Crystal record: Mn2IrCo2PdGa2 (P-4m2)

This crystal was derived from Mn2IrCo2NiGa2 (P-4m2) by replacing Ni by Pd.

The geometry is from r2SCAN (VASP, 500 eV cutoff) under symmetry constraints. Single-point runs followed with TASK (VASP). Values from PBEsol (GPAW) and the machine-learned potential SevenNet-l3i5 follow a separate relaxation.

Computing times, on virtual CPUs of a shared Intel Xeon server
Method | k-points | One run
r2SCAN (VASP) | 8×8×6 | not given
PBEsol (GPAW) | 8×8×6 | 4 min on 8 CPUs
LAK (VASP) | 8×8×6 | not given
TASK (VASP) | 8×8×6 | not given
SevenNet-l3i5 | n/a | under 1 s on 1 CPU
PBEsol+DMFT (w2dynamics) | 10×10×8 | not given
One run is the wall time to compute the 8-atom cell from scratch, at fixed geometry with those k-points, plus any analysis of its bands, orbitals and charges, which differs between methods. DMFT's k-points and times are for primitive cells, which can have fewer atoms, and one run covers its bands and all the iterations of its loop.

r2SCAN tends to overstate a metal's moments. The formation energy's elemental references include antiferromagnetic fcc Mn. Optical values are for the mean permittivity over polarisations, from direct transitions, broadened by 0.1 eV or more, and lack excitons, local fields and phonons. They have a k-mesh of their own (12×12×10), which can leave them a few per cent off. Free electrons have Gaussian fillings of 0.2 eV here, and an assumed damping of 0.1 eV. In tests on known metals, the reflectance of orange or red light was typically 5 points off, but up to 30 in coloured ones such as copper and gold. In tests on known crystals, the index and extinction at 193 nm were typically 0.1 off, and at times 0.6. TASK is a meta-GGA for band gaps, whose exchange depends strongly on the kinetic energy density, with LDA correlation. The density of states is a broadened average over interpolated bands, and can be 20% or more from the value at the Fermi level itself. The spins were started parallel, and another order may lie lower.

The crystal is tetragonal, P-4m2 (No. 115), with a = 4.209 Å, c = 5.910 Å. Its sites are Mn 2g (1/2, 0, 0.253); Co 1a (0, 0, 0), 1c (1/2, 1/2, 1/2); Pd 1b (1/2, 1/2, 0); Ga 2g (0, 1/2, 0.251); Ir 1d (0, 0, 1/2).

Property | r2SCAN | PBEsol | SevenNet-l3i5 | TASK
Formation energy (eV/atom) | −0.434 | −0.268 | −0.320 | n/a
Spin moment per atom (μB) | 1.19 | 1.13 | n/a | 1.26
Volume per atom (Å³) | 13.09 | 12.76 | 13.28 | n/a
Reflectance at 589 nm (%) | 49.7 | 52.1 | n/a | n/a
Refractive index at 589 nm | 3.76 | 3.45 | n/a | n/a
Extinction coefficient at 193 nm | 2.00 | 1.81 | n/a | n/a
Bulk modulus (GPa) | n/a | n/a | 183 | n/a
Density of states at E_F (states/eV per atom) | 0.34 | 0.39 | n/a | 0.43

It has no band gap in r2SCAN, and the states at the Fermi level are mainly Co d and Mn d. In VASP, PBEsol gives a refractive index at 589 nm of 3.75 (while in GPAW it gives 3.45). Dynamical mean-field theory (PBEsol+DMFT in w2dynamics; U = 7.3 eV and J = 0.88 eV on Co d; U = 6 eV and J = 0.76 eV on Mn d; U = 5.1 eV and J = 0.7 eV on Pd d) describes the paramagnet at 600 K. Such results depend on U and J. The paramagnet is a bad metal, in which d electrons of Mn scatter too strongly to form quasiparticles, so it has no mass enhancement. It has unscreened d moments of up to 3.7 μB.

At 0 K, SevenNet-l3i5 finds a vibration that is very soft or unstable.